Relaxed structures: Pb6Sn2Se3Te5

One point defect at a time was put into Pb6Sn2Se3Te5: Te vacancy (site 4 of 4); Se-on-Pb antisite (next to 5 Se and 1 Te); Pb interstitial. The perfect cell has 32 atoms. Its lattice was held, and the atoms relaxed.

Pb6Sn2Se3Te5 (Amm2), relaxed in r2SCAN:
{"group": "Amm2", "cell": {"a": 4.502, "b": 9.005, "c": 25.429}, "sites": [["Pb", "2a", 0, 0, 0.247], ["Pb", "2a", 0, 0, 0.7501], ["Pb", "4e", 0.5, 0.2381, 0.1275], ["Pb", "4e", 0.5, 0.2497, 0.8703], ["Se", "2a", 0, 0, 0.1244], ["Se", "4e", 0.5, 0.2499, 0.7497], ["Sn", "2a", 0, 0, 0.0043], ["Sn", "2a", 0, 0, 0.5005], ["Te", "2a", 0, 0, 0.3744], ["Te", "2a", 0, 0, 0.6241], ["Te", "2a", 0, 0, 0.8788], ["Te", "4e", 0.5, 0.2497, 0.5006]]}

A neutral Te vacancy (site 4 of 4) in Pb6Sn2Se3Te5 (Amm2), 32-atom cell, relaxed in r2SCAN:
31
Lattice="0 9.0053 0 9.0032 0 0 -4.5016 4.5026 -12.7147" pbc="T T T"
Sn 4.502 9.005 -12.648
Sn 0 4.503 -12.512
Se 0 4.503 -9.6
Te 0 9.005 -9.587
Te 4.502 9.005 -9.587
Pb -2.239 6.665 -9.378
Pb 2.239 6.665 -9.378
Pb -2.239 11.345 -9.378
Pb 2.239 11.345 -9.378
Se 4.502 4.503 -9.305
Pb 0 9.005 -6.487
Pb 0 4.503 -6.372
Pb 4.502 4.503 -6.446
Se -2.252 6.752 -6.372
Se 2.252 6.752 -6.372
Se -2.252 11.259 -6.372
Se 2.252 11.259 -6.372
Pb 4.502 9.005 -6.303
Pb 2.338 2.333 -3.181
Pb 6.665 2.333 -3.181
Te 0 4.503 -3.225
Pb 2.338 6.673 -3.181
Pb 6.665 6.673 -3.181
Te 0 9.005 -3.119
Te 4.502 9.005 -3.125
Sn 4.502 4.503 -0.6
Sn 0 9.005 -0.113
Te 2.27 2.272 -0.015
Te 6.733 2.272 -0.015
Te 2.27 6.733 -0.015
Te 6.733 6.733 -0.015

A neutral Te vacancy (site 4 of 4) in Pb6Sn2Se3Te5 (Amm2), 32-atom cell, relaxed in PBEsol:
31
Lattice="0 8.8813 0 8.8822 0 0 -4.4411 4.4407 -12.5474" pbc="T T T"
Te -2.212 6.673 -12.538
Te 2.212 6.673 -12.538
Sn 4.441 8.881 -12.521
Te -2.212 11.09 -12.538
Te 2.212 11.09 -12.538
Sn 0 4.441 -12.399
Te 0 8.881 -9.551
Se 0 4.441 -9.424
Te 4.441 8.881 -9.43
Se 4.441 4.441 -9.287
Pb -2.212 6.566 -9.299
Pb 2.212 6.566 -9.299
Pb -2.212 11.197 -9.299
Pb 2.212 11.197 -9.299
Pb 0 8.881 -6.376
Se 2.224 2.222 -6.256
Se 6.658 2.222 -6.256
Pb 0 4.441 -6.329
Pb 4.441 4.441 -6.347
Se 2.224 6.659 -6.256
Se 6.658 6.659 -6.256
Pb 4.441 8.881 -6.239
Pb 2.314 2.311 -3.197
Pb 6.568 2.311 -3.197
Pb 2.314 6.571 -3.197
Pb 6.568 6.571 -3.197
Te 0 4.441 -3.137
Te 0 8.881 -3.081
Te 4.441 8.881 -3.02
Sn 4.441 4.441 -0.395
Sn 0 8.881 -0.008

A neutral Se-on-Pb antisite (next to 5 Se and 1 Te) in Pb6Sn2Se3Te5 (Amm2), 32-atom cell, relaxed in r2SCAN:
32
Lattice="0 9.0053 0 9.0032 0 0 -4.5016 4.5026 -12.7147" pbc="T T T"
Sn 4.502 9.005 -12.673
Sn 0 9.005 -12.62
Sn 0 4.503 -12.521
Sn 4.502 4.503 -12.449
Se 0 4.503 -9.667
Se 4.502 4.503 -9.668
Te 0 9.005 -9.72
Te 4.502 9.005 -9.651
Pb -2.27 6.639 -9.34
Pb 2.27 6.639 -9.34
Pb -2.27 11.371 -9.34
Pb 2.27 11.371 -9.34
Pb 0 4.503 -6.399
Se -2.114 6.89 -6.43
Se 2.114 6.89 -6.43
Se -2.114 11.12 -6.43
Se 2.114 11.12 -6.43
Pb 0 9.005 -6.34
Pb 4.502 9.005 -6.338
Se 4.502 4.503 -5.896
Te 4.502 4.503 -3.369
Pb 2.229 2.222 -3.284
Pb 6.774 2.222 -3.284
Te 0 4.503 -3.282
Pb 2.229 6.783 -3.284
Pb 6.774 6.783 -3.284
Te 0 9.005 -3.186
Te 4.502 9.005 -3.188
Te 2.249 2.251 -0.065
Te 6.754 2.251 -0.065
Te 2.249 6.755 -0.065
Te 6.754 6.755 -0.065

A neutral Se-on-Pb antisite (next to 5 Se and 1 Te) in Pb6Sn2Se3Te5 (Amm2), 32-atom cell, relaxed in PBEsol:
32
Lattice="0 8.8813 0 8.8822 0 0 -4.4411 4.4407 -12.5474" pbc="T T T"
Sn 0 8.881 -12.485
Sn 4.441 8.881 -12.545
Sn 0 4.441 -12.409
Sn 4.441 4.441 -12.285
Te 0 8.881 -9.56
Se 0 4.441 -9.49
Se 4.441 4.441 -9.452
Te 4.441 8.881 -9.492
Pb -2.239 6.541 -9.257
Pb 2.239 6.541 -9.257
Pb -2.239 11.222 -9.257
Pb 2.239 11.222 -9.257
Pb 0 4.441 -6.347
Se -2.116 6.767 -6.311
Se 2.116 6.767 -6.311
Pb 4.441 8.881 -6.268
Se -2.116 10.996 -6.311
Se 2.116 10.996 -6.311
Pb 0 8.881 -6.235
Se 4.441 4.441 -5.951
Te 4.441 4.441 -3.394
Pb 2.198 2.192 -3.282
Pb 6.684 2.192 -3.282
Pb 2.198 6.689 -3.282
Pb 6.684 6.689 -3.282
Te 0 4.441 -3.187
Te 4.441 8.881 -3.071
Te 0 8.881 -3.033
Te 2.219 2.222 -0.038
Te 6.663 2.222 -0.038
Te 2.219 6.66 -0.038
Te 6.663 6.66 -0.038

A neutral Pb interstitial in Pb6Sn2Se3Te5 (Amm2), 32-atom cell, relaxed in r2SCAN:
{"group": "Imm2", "cell": {"a": 9.003, "b": 9.005, "c": 25.429}, "sites": [["Pb", "2a", 0, 0, 0.9628], ["Pb", "4c", 0.1695, 0.5, 0.5088], ["Pb", "4c", 0.2452, 0.5, 0.9953], ["Pb", "4d", 0, 0.2378, 0.3751], ["Pb", "4d", 0, 0.2425, 0.6172], ["Pb", "4d", 0, 0.2497, 0.1204], ["Pb", "4d", 0, 0.2752, 0.869], ["Se", "4c", 0.2416, 0.5, 0.87], ["Se", "4d", 0, 0.2122, 0.4966], ["Se", "4d", 0, 0.2854, 0.0076], ["Sn", "4c", 0.2441, 0.5, 0.2502], ["Sn", "4c", 0.2493, 0.5, 0.7519], ["Te", "4c", 0.2358, 0.5, 0.372], ["Te", "4c", 0.2487, 0.5, 0.6287], ["Te", "4c", 0.2496, 0, 0.6253], ["Te", "4d", 0, 0.2477, 0.2504], ["Te", "4d", 0, 0.2482, 0.7483]]}

A neutral Pb interstitial in Pb6Sn2Se3Te5 (Amm2), 32-atom cell, relaxed in PBEsol:
{"group": "Imm2", "cell": {"a": 8.881, "b": 8.882, "c": 25.095}, "sites": [["Pb", "2b", 0, 0.5, 0.2894], ["Pb", "4c", 0.2243, 0, 0.8804], ["Pb", "4c", 0.2363, 0.5, 0.8751], ["Pb", "4c", 0.2471, 0.5, 0.6319], ["Pb", "4c", 0.2483, 0, 0.6286], ["Pb", "4d", 0, 0.1789, 0.2405], ["Pb", "4d", 0, 0.2478, 0.7544], ["Se", "4c", 0.2129, 0, 0.7434], ["Se", "4c", 0.2223, 0.5, 0.7547], ["Se", "4d", 0, 0.247, 0.8786], ["Sn", "4d", 0, 0.2459, 0.5007], ["Sn", "4d", 0, 0.2503, 0.9966], ["Te", "4c", 0.2483, 0.5, 0.0006], ["Te", "4c", 0.2485, 0.5, 0.5027], ["Te", "4d", 0, 0.24, 0.3788], ["Te", "4d", 0, 0.2511, 0.1196], ["Te", "4d", 0, 0.2519, 0.6254]]}
